Orthorhombic CaAu2Zn5 from first principles

The starting structure is a calculated one from the Alexandria database (agm003476347).

Our DFT code relaxed the cell in r2SCAN, with our DFT code's soft PAW datasets, plane waves to 500 eV, Gaussian smearing of 0.1 eV. A copy was also relaxed with PBEsol (our DFT code) and the machine-learned potential SevenNet-l3i5.

Computing times, on virtual CPUs of a shared AMD EPYC server
Method | k-points | One run
r2SCAN (our DFT code) | 11×11×11 | 92 s on 2 CPUs
r2SCAN (VASP) | 11×11×11 | not given
PBEsol (our DFT code) | 11×11×11 | 1.8 min on 1 CPU
r2SCAN+SOC (our DFT code) | 11×11×11 | 1.8 min on 6 CPUs
HSE06 (our DFT code) | 10×10×10 | 67 s on 16 CPUs
HISS (our DFT code) | 10×10×10 | 60 s on 16 CPUs
SevenNet-l3i5 | n/a | under 1 s on 1 CPU
One run is the wall time to compute the 8-atom cell from scratch, at fixed geometry with those k-points, plus any analysis of its bands, orbitals and charges, which differs between methods.

The density of states is a broadened average over interpolated bands, and can be 20% or more from the value at the Fermi level itself.

data_CaAu2Zn5
_symmetry_space_group_name_H-M 'Immm'
_symmetry_Int_Tables_number 71
_cell_length_a 3.852
_cell_length_b 7.412
_cell_length_c 10.133
_cell_angle_alpha 90
_cell_angle_beta 90
_cell_angle_gamma 90
loop_
_atom_site_label
_atom_site_fract_x
_atom_site_fract_y
_atom_site_fract_z
Ca1 0 0 0
Zn1 0 0.5 0
Zn2 0 0.189 0.3678
Au1 0.5 0 0.2434

At 0 K, PBEsol finds no imaginary vibration at the zone centre.

Property | r2SCAN | PBEsol | SevenNet-l3i5
Formation energy (eV/atom) | −0.334 | −0.301 | −0.353
Volume per atom (Å³) | 18.08 | 17.72 | 18.88
Bulk modulus (GPa) | n/a | 74 | 70
Density of states at E_F (states/eV per atom) | 0.36 | 0.37 | n/a
Shear modulus (GPa) | n/a | 17 | 15
Debye temperature from elasticity (K) | n/a | 180 | 169
Highest phonon at Γ (cm⁻¹) | n/a | 218 | 192

It has no band gap in r2SCAN. It has none in HSE06 or HISS either.